Relaxed structures: PtSi

In PtSi, one Pt atom in 16 was replaced by Zn or Ga. All runs used one cell of 32 atoms, in which the atoms and the lattice relaxed.

Ga substituting for Pt in PtSi (Pnma), 1 in 16, relaxed in PBE (VASP):
32
Lattice="-5.6701 0 -5.9663 5.683 0 -5.9785 5.6765 -7.307 -0.0061" pbc="T T T"
Pt 0.034 -0.945 -10.816
Pt 2.875 -4.544 -10.084
Si 6.601 -6.394 -9.524
Si 1.038 -2.734 -9.46
Si 4.667 -4.564 -8.464
Si -1.01 -0.917 -8.458
Ga 8.521 -6.394 -7.878
Pt 2.776 -6.394 -7.776
Pt 2.834 -2.71 -7.803
Pt 5.649 -6.394 -7.189
Pt 5.667 -2.774 -7.124
Pt -0.01 -2.706 -7.117
Si 7.518 -4.568 -6.451
Si 1.844 -4.541 -6.467
Si -3.832 -0.939 -6.461
Si 1.842 -0.912 -6.445
Si 3.854 -6.394 -5.488
Si 3.845 -2.752 -5.478
Si -1.832 -2.729 -5.472
Si 9.505 -6.394 -5.441
Pt 5.714 -4.59 -4.822
Pt 0.027 -4.535 -4.843
Pt 0.037 -0.89 -4.816
Pt 2.892 -4.6 -4.127
Pt -2.784 -0.881 -4.121
Pt 2.869 -0.936 -4.111
Si 6.677 -6.394 -3.465
Si 1.031 -2.747 -3.487
Si 4.742 -4.491 -2.509
Si -0.934 -0.989 -2.503
Pt 2.827 -2.77 -1.83
Pt 5.547 -6.394 -1.184
